Relaxed structures: LaPdAuSn2

One point defect at a time was put into LaPdAuSn2: La-on-Pd antisite; La vacancy; Pd-on-Au antisite. The perfect cell has 30 atoms. Its lattice was held, and the atoms relaxed.

LaPdAuSn2 (P-1), relaxed in r2SCAN:
{"group": "P-1", "cell": {"a": 4.663, "b": 4.683, "c": 10.738, "alpha": 89.18, "beta": 90.0, "gamma": 90.0}, "sites": [["Au", "2i", 0.2498, 0.2222, 0], ["La", "2i", 0.25, 0.7584, 0.2455], ["Pd", "2i", 0.2491, 0.7483, 0.6203], ["Sn", "2i", 0.2503, 0.7255, 0.8616], ["Sn", "2i", 0.2507, 0.2515, 0.5005]]}

LaPdAuSn2 (P-1), relaxed in PBEsol:
{"group": "P-1", "cell": {"a": 4.621, "b": 4.649, "c": 10.627, "alpha": 90.83, "beta": 90.0, "gamma": 90.0}, "sites": [["Au", "2i", 0.2504, 0.783, 0.0002], ["La", "2i", 0.2503, 0.2396, 0.2467], ["Pd", "2i", 0.2495, 0.2509, 0.6205], ["Sn", "2i", 0.2496, 0.2805, 0.8618], ["Sn", "2i", 0.2504, 0.7479, 0.5007]]}

A neutral La-on-Pd antisite in LaPdAuSn2 (P-1), 30-atom cell, relaxed in r2SCAN:
30
Lattice="-4.6834 4.6627 0.0091 -4.6834 -9.3254 0.0091 4.5502 0 10.7277" pbc="T T T"
Au -5.468 -5.792 0.309
Au -8.352 -3.314 0.369
Sn -1.313 -3.539 1.378
Sn -1.508 1.093 1.401
Sn -5.938 -3.457 1.605
La -3.809 3.464 2.427
La -3.582 -1.194 2.646
La -3.474 -5.795 2.739
Pd -1.17 -3.537 3.979
Pd -1.123 0.929 3.996
Pd -5.83 -3.301 4.196
Sn -1.576 3.459 4.513
Sn -3.529 1.009 5.252
Sn -3.468 -3.441 5.372
Sn -1.187 -1.296 5.41
Sn 1.152 1.068 5.442
Sn -1.382 -5.731 5.584
Pd 1.319 -1.369 6.533
Pd -3.583 -1.183 6.759
La -4.626 -5.802 7.045
La -1.082 -3.444 8.088
La -1.322 0.804 8.092
La -1.3 -7.789 8.333
Sn 1.345 -1.174 9.112
Sn -3.418 -1.179 9.365
Sn -3.159 -5.487 9.644
Au 0.838 1.217 10.423
Au 3.63 -1.198 10.493
Au 0.905 -3.428 10.69
Au -1.004 -1.206 10.71

A neutral La-on-Pd antisite in LaPdAuSn2 (P-1), 30-atom cell, relaxed in PBEsol:
30
Lattice="-4.6489 4.6214 0.0094 -4.6489 -9.2428 0.0094 4.5158 0 10.6169" pbc="T T T"
Au -5.41 -5.74 0.314
Au -8.32 -3.309 0.391
Sn -1.296 -3.495 1.36
Sn -1.549 1.086 1.381
Sn -5.904 -3.42 1.592
La -3.794 3.436 2.429
La -3.557 -1.205 2.641
La -3.42 -5.731 2.706
Pd -1.189 -3.531 3.949
Pd -1.104 0.904 3.944
Pd -5.797 -3.253 4.165
Sn -6.149 -5.815 4.43
Sn -3.5 1.003 5.172
Sn -3.469 -3.44 5.356
Sn -1.171 -1.297 5.361
Sn 1.136 1.099 5.396
Sn -1.406 -5.683 5.573
Pd 1.344 -1.34 6.427
Pd -3.56 -1.162 6.685
La -4.664 -5.763 7.031
La -1.056 -3.41 7.987
La -1.32 0.787 7.987
La -1.284 -7.729 8.24
Sn 1.348 -1.167 8.999
Sn -3.377 -1.197 9.274
Sn -3.101 -5.42 9.53
Au 0.812 1.227 10.27
Au 3.617 -1.163 10.395
Au 0.899 -3.406 10.576
Au -0.973 -1.188 10.592

A neutral La vacancy in LaPdAuSn2 (P-1), 30-atom cell, relaxed in r2SCAN:
29
Lattice="-4.6834 4.6627 0.0091 -4.6834 -9.3254 0.0091 4.5502 0 10.7277" pbc="T T T"
Au -1.024 -1.189 0.069
Au -3.664 1.154 0.095
Sn -1.413 -3.601 1.483
Sn -6.026 -3.435 1.528
Sn -1.239 1.227 1.482
La -3.571 -1.158 2.644
La -3.589 3.49 2.655
Pd -5.918 -3.487 4.113
Pd -1.17 -3.445 4.067
Pd -1.296 1.102 4.084
Sn -3.599 -8.125 5.308
Sn -5.891 -5.849 5.322
Sn -1.259 -5.802 5.327
Sn -3.551 -3.52 5.304
Sn -1.247 -1.175 5.442
Sn -3.578 1.159 5.442
Pd -3.58 -5.823 6.687
Pd -3.614 -1.203 6.709
Pd 1.135 -1.129 6.653
La -1.203 -8.157 8.05
La -1.258 -3.505 8.106
La -1.217 1.162 8.116
Sn 1.246 -1.115 9.241
Sn -3.522 -5.9 9.27
Sn -3.507 -1.164 9.317
Au -1.192 -5.758 10.727
Au -3.76 -3.553 10.677
Au 0.837 -3.45 10.683
Au -1.112 -1.187 10.669

A neutral La vacancy in LaPdAuSn2 (P-1), 30-atom cell, relaxed in PBEsol:
29
Lattice="-4.6489 4.6214 0.0094 -4.6489 -9.2428 0.0094 4.5158 0 10.6169" pbc="T T T"
Au -0.996 -1.187 0.082
Au -3.661 1.143 0.105
Sn -1.436 -3.579 1.469
Sn -6.007 -3.403 1.5
Sn -1.254 1.211 1.465
La -3.547 -1.142 2.63
La -3.575 3.451 2.643
Pd -1.155 -3.413 4.022
Pd -1.288 1.093 4.042
Pd -5.877 -3.457 4.061
Sn -3.524 -3.49 5.241
Sn -3.572 -8.053 5.255
Sn -5.853 -5.795 5.274
Sn -1.251 -5.752 5.275
Sn -1.24 -1.164 5.395
Sn -3.55 1.149 5.396
Pd -3.556 -5.768 6.623
Pd -3.592 -1.198 6.637
Pd 1.123 -1.116 6.589
La -1.184 -8.082 7.955
La -1.248 -3.475 8.015
La -1.201 1.154 8.026
Sn 1.27 -1.093 9.148
Sn -3.475 -5.857 9.182
Sn -3.455 -1.148 9.216
Au -1.159 -5.714 10.617
Au -3.76 -3.519 10.556
Au 0.813 -3.413 10.558
Au -1.081 -1.173 10.553

A neutral Pd-on-Au antisite in LaPdAuSn2 (P-1), 30-atom cell, relaxed in r2SCAN:
30
Lattice="-4.6834 4.6627 0.0091 -4.6834 -9.3254 0.0091 4.5502 0 10.7277" pbc="T T T"
Au -3.639 -3.481 0.011
Pd -5.712 -1.184 0.016
Au -1.079 -1.194 0.002
Au -3.66 1.147 0.01
Sn -1.3 -3.576 1.462
Sn -5.967 -3.446 1.478
Sn -1.29 1.162 1.465
La -3.605 -5.834 2.646
La -3.562 -1.171 2.621
La -3.581 3.494 2.614
Pd -5.913 -3.501 4.078
Pd -1.235 -3.495 4.064
Pd -1.231 1.162 4.066
Sn -3.573 -8.158 5.37
Sn -1.241 -5.829 5.376
Sn -3.575 -3.492 5.375
Sn -1.245 -1.167 5.378
Sn -3.577 1.165 5.366
Sn -1.245 3.495 5.374
Pd -3.587 -5.826 6.678
Pd -3.59 -1.162 6.688
Pd 1.099 -1.165 6.665
La -1.233 -8.157 8.129
La -1.24 -3.51 8.114
La -1.233 1.191 8.105
Sn -3.527 -5.826 9.279
Sn 1.099 -1.162 9.266
Sn -3.451 -1.142 9.29
Au -1.166 -5.813 10.732
Au -3.741 -3.464 10.741

A neutral Pd-on-Au antisite in LaPdAuSn2 (P-1), 30-atom cell, relaxed in PBEsol:
30
Lattice="-4.6489 4.6214 0.0094 -4.6489 -9.2428 0.0094 4.5158 0 10.6169" pbc="T T T"
Au -3.635 -3.447 0.009
Pd -5.643 -1.174 0.018
Au -1.048 -1.186 0.004
Au -3.652 1.144 0.01
Sn -1.314 -3.548 1.446
Sn -5.952 -3.417 1.459
Sn -1.308 1.15 1.45
La -3.587 -5.783 2.629
La -3.547 -1.164 2.602
La -3.564 3.462 2.602
Pd -5.866 -3.469 4.032
Pd -1.224 -3.46 4.021
Pd -1.221 1.152 4.024
Sn -3.544 -8.088 5.312
Sn -1.234 -5.776 5.319
Sn -3.546 -3.461 5.319
Sn -1.241 -1.156 5.328
Sn -3.549 1.152 5.311
Sn -1.238 3.466 5.319
Pd -3.563 -5.776 6.61
Pd -3.569 -1.153 6.626
Pd 1.088 -1.157 6.597
La -1.216 -8.084 8.03
La -1.221 -3.476 8.021
La -1.216 1.18 8.012
Sn -3.476 -5.774 9.184
Sn -3.397 -1.131 9.201
Sn 1.118 -1.146 9.171
Au -1.135 -5.763 10.623
Au -3.747 -3.439 10.628
